Relaxed structures: Cd3S2Se

Hydrostatic pressure was applied to Cd3S2Se. The atoms and the lattice relaxed at each pressure.

Cd3S2Se (Immm), relaxed in HSE06 (our DFT code):
{"group": "Immm", "cell": {"a": 3.908, "b": 5.539, "c": 11.737}, "sites": [["Cd", "2a", 0, 0, 0], ["Cd", "4i", 0, 0, 0.3257], ["S", "4j", 0, 0.5, 0.3334], ["Se", "2d", 0, 0.5, 0]]}

Cd3S2Se (Immm), relaxed in MS-B86bl (VASP):
{"group": "Immm", "cell": {"a": 3.936, "b": 5.573, "c": 11.798}, "sites": [["Cd", "2a", 0, 0, 0], ["Cd", "4i", 0, 0, 0.326], ["S", "4j", 0, 0.5, 0.3334], ["Se", "2d", 0, 0.5, 0]]}

Cd3S2Se (Immm), at 0.5 GPa, relaxed in HSE06 (our DFT code):
{"group": "Immm", "cell": {"a": 3.9, "b": 5.527, "c": 11.712}, "sites": [["Cd", "2a", 0, 0, 0], ["Cd", "4i", 0, 0, 0.3256], ["S", "4j", 0, 0.5, 0.3335], ["Se", "2d", 0, 0.5, 0]]}

Cd3S2Se (Immm), at 0.5 GPa, relaxed in PBEsol (our DFT code):
{"group": "Immm", "cell": {"a": 3.854, "b": 5.475, "c": 11.602}, "sites": [["Cd", "2a", 0, 0, 0], ["Cd", "4i", 0, 0, 0.3254], ["S", "4j", 0, 0.5, 0.3339], ["Se", "2d", 0, 0.5, 0]]}

Cd3S2Se (Immm), at 0.5 GPa, relaxed in r2SCAN (our DFT code):
{"group": "Immm", "cell": {"a": 3.9, "b": 5.527, "c": 11.711}, "sites": [["Cd", "2a", 0, 0, 0], ["Cd", "4i", 0, 0, 0.3258], ["S", "4j", 0, 0.5, 0.3336], ["Se", "2d", 0, 0.5, 0]]}

Cd3S2Se (Immm), at 0.5 GPa, relaxed in LDA (VASP):
{"group": "Immm", "cell": {"a": 3.825, "b": 5.435, "c": 11.517}, "sites": [["Cd", "2a", 0, 0, 0], ["Cd", "4i", 0, 0, 0.3254], ["S", "4j", 0, 0.5, 0.334], ["Se", "2d", 0, 0.5, 0]]}

Cd3S2Se (Immm), at 0.5 GPa, relaxed in MS-B86bl (VASP):
{"group": "Immm", "cell": {"a": 3.927, "b": 5.56, "c": 11.771}, "sites": [["Cd", "2a", 0, 0, 0], ["Cd", "4i", 0, 0, 0.326], ["S", "4j", 0, 0.5, 0.3335], ["Se", "2d", 0, 0.5, 0]]}

Cd3S2Se (Immm), at 1 GPa, relaxed in HSE06 (our DFT code):
{"group": "Immm", "cell": {"a": 3.892, "b": 5.515, "c": 11.688}, "sites": [["Cd", "2a", 0, 0, 0], ["Cd", "4i", 0, 0, 0.3257], ["S", "4j", 0, 0.5, 0.3335], ["Se", "2d", 0, 0.5, 0]]}

Cd3S2Se (Immm), at 1 GPa, relaxed in PBEsol (our DFT code):
{"group": "Immm", "cell": {"a": 3.846, "b": 5.464, "c": 11.578}, "sites": [["Cd", "2a", 0, 0, 0], ["Cd", "4i", 0, 0, 0.3254], ["S", "4j", 0, 0.5, 0.334], ["Se", "2d", 0, 0.5, 0]]}

Cd3S2Se (Immm), at 1 GPa, relaxed in r2SCAN (our DFT code):
{"group": "Immm", "cell": {"a": 3.892, "b": 5.515, "c": 11.687}, "sites": [["Cd", "2a", 0, 0, 0], ["Cd", "4i", 0, 0, 0.3259], ["S", "4j", 0, 0.5, 0.3336], ["Se", "2d", 0, 0.5, 0]]}

Cd3S2Se (Immm), at 1 GPa, relaxed in LDA (VASP):
{"group": "Immm", "cell": {"a": 3.818, "b": 5.425, "c": 11.496}, "sites": [["Cd", "2a", 0, 0, 0], ["Cd", "4i", 0, 0, 0.3255], ["S", "4j", 0, 0.5, 0.3341], ["Se", "2d", 0, 0.5, 0]]}

Cd3S2Se (Immm), at 1 GPa, relaxed in MS-B86bl (VASP):
{"group": "Immm", "cell": {"a": 3.918, "b": 5.548, "c": 11.744}, "sites": [["Cd", "2a", 0, 0, 0], ["Cd", "4i", 0, 0, 0.3261], ["S", "4j", 0, 0.5, 0.3335], ["Se", "2d", 0, 0.5, 0]]}

Cd3S2Se (Immm), at 1.5 GPa, relaxed in HSE06 (our DFT code):
{"group": "Immm", "cell": {"a": 3.884, "b": 5.504, "c": 11.664}, "sites": [["Cd", "2a", 0, 0, 0], ["Cd", "4i", 0, 0, 0.3257], ["S", "4j", 0, 0.5, 0.3336], ["Se", "2d", 0, 0.5, 0]]}

Cd3S2Se (Immm), at 1.5 GPa, relaxed in PBEsol (our DFT code):
{"group": "Immm", "cell": {"a": 3.839, "b": 5.453, "c": 11.556}, "sites": [["Cd", "2a", 0, 0, 0], ["Cd", "4i", 0, 0, 0.3254], ["S", "4j", 0, 0.5, 0.334], ["Se", "2d", 0, 0.5, 0]]}

Cd3S2Se (Immm), at 1.5 GPa, relaxed in r2SCAN (our DFT code):
{"group": "Immm", "cell": {"a": 3.885, "b": 5.504, "c": 11.664}, "sites": [["Cd", "2a", 0, 0, 0], ["Cd", "4i", 0, 0, 0.3259], ["S", "4j", 0, 0.5, 0.3337], ["Se", "2d", 0, 0.5, 0]]}

Cd3S2Se (Immm), at 1.5 GPa, relaxed in LDA (VASP):
{"group": "Immm", "cell": {"a": 3.811, "b": 5.415, "c": 11.475}, "sites": [["Cd", "2a", 0, 0, 0], ["Cd", "4i", 0, 0, 0.3255], ["S", "4j", 0, 0.5, 0.3341], ["Se", "2d", 0, 0.5, 0]]}

Cd3S2Se (Immm), at 1.5 GPa, relaxed in MS-B86bl (VASP):
{"group": "Immm", "cell": {"a": 3.91, "b": 5.535, "c": 11.719}, "sites": [["Cd", "2a", 0, 0, 0], ["Cd", "4i", 0, 0, 0.3261], ["S", "4j", 0, 0.5, 0.3336], ["Se", "2d", 0, 0.5, 0]]}
